Relaxed structures: Pu3Al

Biaxial strain was applied to Pu3Al in the (001) plane. Positive strain is tensile. The atoms and the rest of the lattice relaxed, so that the only stress is the imposed one.

Pu3Al (P4mm), +1.2% biaxial strain in the (001) plane, spin-polarized, relaxed in PBEsol:
{"group": "P4mm", "cell": {"a": 4.616, "c": 3.678}, "sites": [["Al", "1a", 0, 0, 0.96], ["Pu", "1b", 0.5, 0.5, 0.1512], ["Pu", "2c", 0, 0.5, 0.4444]]}

Pu3Al (P4mm), +2.4% biaxial strain in the (001) plane, spin-polarized, relaxed in PBEsol:
{"group": "P4mm", "cell": {"a": 4.671, "c": 3.6}, "sites": [["Al", "1a", 0, 0, 0.9596], ["Pu", "1b", 0.5, 0.5, 0.1498], ["Pu", "2c", 0, 0.5, 0.4453]]}

Pu3Al (P4mm), +3.6% biaxial strain in the (001) plane, spin-polarized, relaxed in PBEsol:
{"group": "P4mm", "cell": {"a": 4.725, "c": 3.526}, "sites": [["Al", "1a", 0, 0, 0.9594], ["Pu", "1b", 0.5, 0.5, 0.1478], ["Pu", "2c", 0, 0.5, 0.4464]]}

Pu3Al (P4mm), +3.6% biaxial strain in the (001) plane, other dimensions held, spin-polarized, relaxed in PBEsol:
{"group": "P4mm", "cell": {"a": 4.725, "c": 3.757}, "sites": [["Al", "1a", 0, 0, 0.9644], ["Pu", "1b", 0.5, 0.5, 0.141], ["Pu", "2c", 0, 0.5, 0.4473]]}
